Relaxed structures: Pd3Bi2Se2

In Pd3Bi2Se2, a fraction x of the Bi atoms was replaced by Sb. Every composition used one cell of 14 atoms with 4 of these sites, and the atoms and the lattice relaxed.

Pd3Bi2Se2 (C2/m), relaxed in PBE (VASP):
{"group": "C2/m", "cell": {"a": 11.958, "b": 8.583, "c": 8.544, "beta": 133.41}, "sites": [["Bi", "4i", 0.207, 0, 0.6903], ["Bi", "4i", 0.2499, 0.5, 0.7378], ["Pd", "4f", 0.25, 0.25, 0.5], ["Pd", "4h", 0, 0.2822, 0.5], ["Pd", "4i", 0.0282, 0, 0.8081], ["Se", "8j", 0.0297, 0.2888, 0.8173]]}

Pd3Bi2Se2 (C2/m), relaxed in RPBE (SIESTA):
{"group": "C2/m", "cell": {"a": 12.121, "b": 8.647, "c": 8.678, "beta": 133.67}, "sites": [["Bi", "4i", 0.2102, 0, 0.6924], ["Bi", "4i", 0.2489, 0, 0.2603], ["Pd", "4f", 0.25, 0.25, 0.5], ["Pd", "4h", 0, 0.2801, 0.5], ["Pd", "4i", 0.0267, 0, 0.8034], ["Se", "8j", 0.0319, 0.2913, 0.8197]]}

Pd6Bi3SbSe4 (Cm), relaxed in RPBE (SIESTA):
{"group": "Cm", "cell": {"a": 12.144, "b": 8.597, "c": 8.609, "beta": 133.86}, "sites": [["Bi", "2a", 0.2043, 0, 0.6932], ["Bi", "2a", 0.2519, 0.5, 0.7352], ["Bi", "2a", 0.2956, 0.5, 0.3128], ["Pd", "2a", 0.0367, 0, 0.8255], ["Pd", "2a", 0.4789, 0.5, 0.1952], ["Pd", "4b", 0.2485, 0.2435, 0.4958], ["Pd", "4b", 0.4935, 0.21, 0.4921], ["Sb", "2a", 0.2498, 0, 0.2685], ["Se", "4b", 0.0321, 0.2929, 0.8214], ["Se", "4b", 0.4673, 0.2067, 0.1754]]}

Pd3BiSbSe2 (C2/m), relaxed in RPBE (SIESTA):
{"group": "C2/m", "cell": {"a": 12.135, "b": 8.55, "c": 8.552, "beta": 134.09}, "sites": [["Bi", "4i", 0.2004, 0, 0.6903], ["Pd", "4f", 0.25, 0.25, 0.5], ["Pd", "4h", 0, 0.2981, 0.5], ["Pd", "4i", 0.0318, 0, 0.8272], ["Sb", "4i", 0.2492, 0, 0.2734], ["Se", "8j", 0.0336, 0.2948, 0.8268]]}

Pd6BiSb3Se4 (Cm), relaxed in RPBE (SIESTA):
{"group": "Cm", "cell": {"a": 12.043, "b": 8.514, "c": 8.523, "beta": 133.84}, "sites": [["Bi", "2a", 0.2944, 0.5, 0.3094], ["Pd", "2a", 0.0367, 0, 0.8262], ["Pd", "2a", 0.4707, 0.5, 0.1791], ["Pd", "4b", 0.0025, 0.2965, 0.5025], ["Pd", "4b", 0.2496, 0.2434, 0.504], ["Sb", "2a", 0.1839, 0, 0.6659], ["Sb", "2a", 0.2515, 0, 0.2719], ["Sb", "2a", 0.2551, 0.5, 0.7312], ["Se", "4b", 0.0351, 0.2964, 0.8291], ["Se", "4b", 0.4666, 0.2033, 0.1724]]}

Pd3Sb2Se2 (C2/m), relaxed in RPBE (SIESTA):
{"group": "C2/m", "cell": {"a": 11.944, "b": 8.479, "c": 8.489, "beta": 133.57}, "sites": [["Pd", "4f", 0.25, 0.25, 0.5], ["Pd", "4h", 0, 0.2948, 0.5], ["Pd", "4i", 0.034, 0, 0.8199], ["Sb", "4i", 0.1894, 0, 0.6669], ["Sb", "4i", 0.2476, 0, 0.2673], ["Se", "8j", 0.035, 0.2984, 0.8301]]}
